Relaxed structures: SrCuP

In SrCuP, one Sr atom in 8 was replaced by Rb, Ba or La. All runs used one cell of 24 atoms, in which the atoms and the lattice relaxed.

SrCuP (P-6m2), relaxed in vdW-DF2 (VASP):
{"group": "P-6m2", "cell": {"a": 4.223, "c": 4.397}, "sites": [["Cu", "1b", 0, 0, 0.5], ["P", "1d", "1/3", "2/3", 0.5], ["Sr", "1e", "2/3", "1/3", 0]]}

Rb substituting for Sr in SrCuP (P-6m2), 1 in 8, relaxed in r2SCAN (our DFT code):
{"group": "P-6m2", "cell": {"a": 8.113, "c": 8.879}, "sites": [["Cu", "2i", "2/3", "1/3", 0.2567], ["Cu", "6n", 0.1666, 0.3333, 0.2538], ["P", "2h", "1/3", "2/3", 0.2454], ["P", "6n", 0.3373, 0.1686, 0.2584], ["Rb", "1a", 0, 0, 0], ["Sr", "1b", 0, 0, 0.5], ["Sr", "3j", 0.5014, 0.0028, 0], ["Sr", "3k", 0.0008, 0.5004, 0.5]]}

Rb substituting for Sr in SrCuP (P-6m2), 1 in 8, relaxed in PBEsol (our DFT code):
{"group": "P-6m2", "cell": {"a": 8.033, "c": 8.789}, "sites": [["Cu", "2i", "2/3", "1/3", 0.2564], ["Cu", "6n", 0.1667, 0.3333, 0.2539], ["P", "2h", "1/3", "2/3", 0.2446], ["P", "6n", 0.3368, 0.1684, 0.2587], ["Rb", "1a", 0, 0, 0], ["Sr", "1b", 0, 0, 0.5], ["Sr", "3j", 0.5013, 0.0027, 0], ["Sr", "3k", 0.0009, 0.5004, 0.5]]}

Rb substituting for Sr in SrCuP (P-6m2), 1 in 8, relaxed in vdW-DF2 (VASP):
{"group": "P-6m2", "cell": {"a": 8.418, "c": 9.006}, "sites": [["Cu", "2i", "2/3", "1/3", 0.2567], ["Cu", "6n", 0.1668, 0.3337, 0.2545], ["P", "2h", "1/3", "2/3", 0.2462], ["P", "6n", 0.3381, 0.169, 0.2581], ["Rb", "1a", 0, 0, 0], ["Sr", "1b", 0, 0, 0.5], ["Sr", "3j", 0.5012, 0.0023, 0], ["Sr", "3k", 0.5003, 0.0006, 0.5]]}

Rb substituting for Sr in SrCuP (P-6m2), 1 in 8, relaxed in HSE06 (our DFT code):
{"group": "P-6m2", "cell": {"a": 8.181, "c": 8.836}, "sites": [["Cu", "2i", "2/3", "1/3", 0.2571], ["Cu", "6n", 0.1665, 0.3329, 0.2536], ["P", "2h", "1/3", "2/3", 0.2456], ["P", "6n", 0.3376, 0.1688, 0.2586], ["Rb", "1a", 0, 0, 0], ["Sr", "1b", 0, 0, 0.5], ["Sr", "3j", 0.5013, 0.0027, 0], ["Sr", "3k", 0.5, 0.0001, 0.5]]}

Ba substituting for Sr in SrCuP (P-6m2), 1 in 8, relaxed in r2SCAN (our DFT code):
{"group": "P-6m2", "cell": {"a": 8.175, "c": 8.743}, "sites": [["Ba", "1a", 0, 0, 0], ["Cu", "2i", "2/3", "1/3", 0.2533], ["Cu", "6n", 0.1678, 0.3355, 0.2535], ["P", "2h", "1/3", "2/3", 0.2491], ["P", "6n", 0.3362, 0.1681, 0.2537], ["Sr", "1b", 0, 0, 0.5], ["Sr", "3j", 0.5006, 0.0012, 0], ["Sr", "3k", 0.5003, 0.0005, 0.5]]}

Ba substituting for Sr in SrCuP (P-6m2), 1 in 8, relaxed in PBEsol (our DFT code):
{"group": "P-6m2", "cell": {"a": 8.082, "c": 8.667}, "sites": [["Ba", "1a", 0, 0, 0], ["Cu", "2i", "2/3", "1/3", 0.2531], ["Cu", "6n", 0.1676, 0.3352, 0.2534], ["P", "2h", "1/3", "2/3", 0.2492], ["P", "6n", 0.3358, 0.1679, 0.2535], ["Sr", "1b", 0, 0, 0.5], ["Sr", "3j", 0.5005, 0.0011, 0], ["Sr", "3k", 0.5002, 0.0005, 0.5]]}

Ba substituting for Sr in SrCuP (P-6m2), 1 in 8, relaxed in vdW-DF2 (VASP):
{"group": "P-6m2", "cell": {"a": 8.481, "c": 8.868}, "sites": [["Ba", "1a", 0, 0, 0], ["Cu", "2i", "2/3", "1/3", 0.2529], ["Cu", "6n", 0.1683, 0.3366, 0.2542], ["P", "2h", "1/3", "2/3", 0.2491], ["P", "6n", 0.3366, 0.1683, 0.2536], ["Sr", "1b", 0, 0, 0.5], ["Sr", "3j", 0.5006, 0.0013, 0], ["Sr", "3k", 0.5007, 0.0014, 0.5]]}

Ba substituting for Sr in SrCuP (P-6m2), 1 in 8, relaxed in HSE06 (our DFT code):
{"group": "P-6m2", "cell": {"a": 8.252, "c": 8.675}, "sites": [["Ba", "1a", 0, 0, 0], ["Cu", "2i", "2/3", "1/3", 0.2533], ["Cu", "6n", 0.1677, 0.3354, 0.2534], ["P", "2h", "1/3", "2/3", 0.249], ["P", "6n", 0.3359, 0.168, 0.2535], ["Sr", "1b", 0, 0, 0.5], ["Sr", "3j", 0.5006, 0.0012, 0], ["Sr", "3k", 0.5005, 0.001, 0.5]]}

La substituting for Sr in SrCuP (P-6m2), 1 in 8, relaxed in r2SCAN (our DFT code):
{"group": "P-6m2", "cell": {"a": 8.14, "c": 8.64}, "sites": [["Cu", "2i", "2/3", "1/3", 0.2466], ["Cu", "6n", 0.1671, 0.3342, 0.2477], ["La", "1a", 0, 0, 0], ["P", "2h", "1/3", "2/3", 0.253], ["P", "6n", 0.3317, 0.1659, 0.2454], ["Sr", "1b", 0, 0, 0.5], ["Sr", "3j", 0.002, 0.501, 0], ["Sr", "3k", 0.0001, 0.5, 0.5]]}

La substituting for Sr in SrCuP (P-6m2), 1 in 8, relaxed in PBEsol (our DFT code):
{"group": "P-6m2", "cell": {"a": 8.061, "c": 8.538}, "sites": [["Cu", "2i", "2/3", "1/3", 0.2465], ["Cu", "6n", 0.167, 0.3341, 0.2479], ["La", "1a", 0, 0, 0], ["P", "2h", "1/3", "2/3", 0.2538], ["P", "6n", 0.3317, 0.1659, 0.2447], ["Sr", "1b", 0, 0, 0.5], ["Sr", "3j", 0.0021, 0.501, 0], ["Sr", "3k", 0.5002, 0.0004, 0.5]]}

La substituting for Sr in SrCuP (P-6m2), 1 in 8, relaxed in vdW-DF2 (VASP):
{"group": "P-6m2", "cell": {"a": 8.437, "c": 8.767}, "sites": [["Cu", "2i", "2/3", "1/3", 0.2467], ["Cu", "6n", 0.1674, 0.3348, 0.248], ["La", "1a", 0, 0, 0], ["P", "2h", "1/3", "2/3", 0.2529], ["P", "6n", 0.3313, 0.1656, 0.2457], ["Sr", "1b", 0, 0, 0.5], ["Sr", "3j", 0.002, 0.501, 0], ["Sr", "3k", 0.0007, 0.5003, 0.5]]}

La substituting for Sr in SrCuP (P-6m2), 1 in 8, relaxed in HSE06 (our DFT code):
{"group": "P-6m2", "cell": {"a": 8.211, "c": 8.578}, "sites": [["Cu", "2i", "2/3", "1/3", 0.2459], ["Cu", "6n", 0.1674, 0.3347, 0.2481], ["La", "1a", 0, 0, 0], ["P", "2h", "1/3", "2/3", 0.2529], ["P", "6n", 0.3308, 0.1654, 0.2445], ["Sr", "1b", 0, 0, 0.5], ["Sr", "3j", 0.0025, 0.5013, 0], ["Sr", "3k", 0.0006, 0.5003, 0.5]]}
